Relaxed structures: Ga3AsSb2

In Ga3AsSb2, every Ga atom was replaced by B, Al or In. Each began in the structure of Ga3AsSb2, and the atoms and the lattice relaxed within its symmetry.

Ga3AsSb2 (Cm), relaxed in PBEsol (GPAW):
{"group": "Cm", "cell": {"a": 6.109, "b": 5.383, "c": 7.971, "beta": 102.74}, "sites": [["As", "2a", 0.3379, 0, 0.3402], ["Ga", "2a", 0.0717, 0.5, 0.0985], ["Ga", "2a", 0.2476, 0, 0.7474], ["Ga", "2a", 0.4225, 0.5, 0.3981], ["Sb", "2a", 0.0077, 0, 0.0075], ["Sb", "2a", 0.1626, 0.5, 0.6583]]}

Ga3AsSb2 (Cm), relaxed in BEEF-vdW (VASP):
{"group": "Cm", "cell": {"a": 6.289, "b": 5.525, "c": 8.22, "beta": 102.31}, "sites": [["As", "2a", 0.3412, 0, 0.3416], ["Ga", "2a", 0.0684, 0.5, 0.101], ["Ga", "2a", 0.2468, 0, 0.747], ["Ga", "2a", 0.4254, 0.5, 0.3956], ["Sb", "2a", 0.0106, 0, 0.0063], ["Sb", "2a", 0.1576, 0.5, 0.6586]]}

Ga3AsSb2 (Cm), relaxed in r2SCAN (VASP):
{"group": "Cm", "cell": {"a": 6.142, "b": 5.397, "c": 8.094, "beta": 101.65}, "sites": [["As", "2a", 0.3405, 0, 0.3427], ["Ga", "2a", 0.0738, 0.5, 0.1042], ["Ga", "2a", 0.2437, 0, 0.7448], ["Ga", "2a", 0.4218, 0.5, 0.3935], ["Sb", "2a", 0.0117, 0, 0.0064], ["Sb", "2a", 0.1586, 0.5, 0.6583]]}

B3AsSb2 (Cm), unstable to distortion according to a learned potential, relaxed in PBEsol (GPAW):
{"group": "Cm", "cell": {"a": 6.655, "b": 3.744, "c": 8.001, "beta": 96.52}, "sites": [["As", "2a", 0.1298, 0.5, 0.3139], ["B", "2a", 0.235, 0.5, 0.7419], ["B", "2a", 0.2593, 0, 0.363], ["B", "2a", 0.363, 0, 0.1717], ["Sb", "2a", 0.3745, 0.5, 0.0137], ["Sb", "2a", 0.3884, 0, 0.6459]]}

B3AsSb2 (Cm), unstable to distortion according to a learned potential, relaxed in BEEF-vdW (VASP) (doubtful: it relaxed to a cell whose proportions differ from the given one's by over 8%):
{"group": "Cm", "cell": {"a": 7.299, "b": 3.777, "c": 8.042, "beta": 98.56}, "sites": [["As", "2a", 0.1494, 0.5, 0.2931], ["B", "2a", 0.2286, 0.5, 0.7408], ["B", "2a", 0.2716, 0, 0.361], ["B", "2a", 0.3824, 0, 0.186], ["Sb", "2a", 0.339, 0.5, 0.0224], ["Sb", "2a", 0.379, 0, 0.6467]]}

Al3AsSb2 (Cm), relaxed in PBEsol (GPAW):
{"group": "Cm", "cell": {"a": 5.571, "b": 5.544, "c": 8.738, "beta": 108.05}, "sites": [["Al", "2a", 0.0054, 0.5, 0.9324], ["Al", "2a", 0.2019, 0, 0.3175], ["Al", "2a", 0.4218, 0.5, 0.625], ["As", "2a", 0.4102, 0, 0.6247], ["Sb", "2a", 0.0229, 0, 0.9648], ["Sb", "2a", 0.1879, 0.5, 0.2855]]}

Al3AsSb2 (Cm), relaxed in r2SCAN (VASP):
{"group": "Cm", "cell": {"a": 5.775, "b": 5.552, "c": 8.744, "beta": 108.93}, "sites": [["Al", "2a", 0.0588, 0, 0.3749], ["Al", "2a", 0.2926, 0.5, 0.6869], ["Al", "2a", 0.4859, 0, 0.0637], ["As", "2a", 0.1229, 0.5, 0.3752], ["Sb", "2a", 0.309, 0, 0.7078], ["Sb", "2a", 0.4809, 0.5, 0.0415]]}

In3AsSb2 (Cm), relaxed in PBEsol (GPAW):
{"group": "Cm", "cell": {"a": 6.455, "b": 5.73, "c": 8.344, "beta": 103.8}, "sites": [["As", "2a", 0.3465, 0, 0.3447], ["In", "2a", 0.0639, 0.5, 0.0927], ["In", "2a", 0.2459, 0, 0.7475], ["In", "2a", 0.4298, 0.5, 0.4], ["Sb", "2a", 0.0018, 0, 0.008], ["Sb", "2a", 0.1621, 0.5, 0.6572]]}

Al3AsSb2 (Cm), held on the lattice of Ga3AsSb2, relaxed in PBEsol (GPAW):
{"group": "Cm", "cell": {"a": 6.108, "b": 5.382, "c": 7.973, "beta": 102.72}, "sites": [["Al", "2a", 0.0611, 0.5, 0.0989], ["Al", "2a", 0.2549, 0, 0.7521], ["Al", "2a", 0.4244, 0.5, 0.3918], ["As", "2a", 0.3375, 0, 0.3437], ["Sb", "2a", 0.0019, 0, 0.0072], ["Sb", "2a", 0.1702, 0.5, 0.6563]]}

Al3AsSb2 (Cm), held on the lattice of Ga3AsSb2, relaxed in BEEF-vdW (VASP):
{"group": "Cm", "cell": {"a": 6.294, "b": 5.525, "c": 8.219, "beta": 102.37}, "sites": [["Al", "2a", 0.0481, 0.5, 0.1034], ["Al", "2a", 0.2694, 0, 0.7583], ["Al", "2a", 0.4128, 0.5, 0.3749], ["As", "2a", 0.3341, 0, 0.3498], ["Sb", "2a", 0.0086, 0, 0.0057], ["Sb", "2a", 0.177, 0.5, 0.6578]]}

Al3AsSb2 (Cm), held on the lattice of Ga3AsSb2, relaxed in r2SCAN (VASP):
{"group": "Cm", "cell": {"a": 6.151, "b": 5.402, "c": 8.079, "beta": 101.95}, "sites": [["Al", "2a", 0.0498, 0.5, 0.1011], ["Al", "2a", 0.2651, 0, 0.7573], ["Al", "2a", 0.4186, 0.5, 0.3793], ["As", "2a", 0.3388, 0, 0.3493], ["Sb", "2a", 0.0022, 0, 0.0065], ["Sb", "2a", 0.1755, 0.5, 0.6564]]}
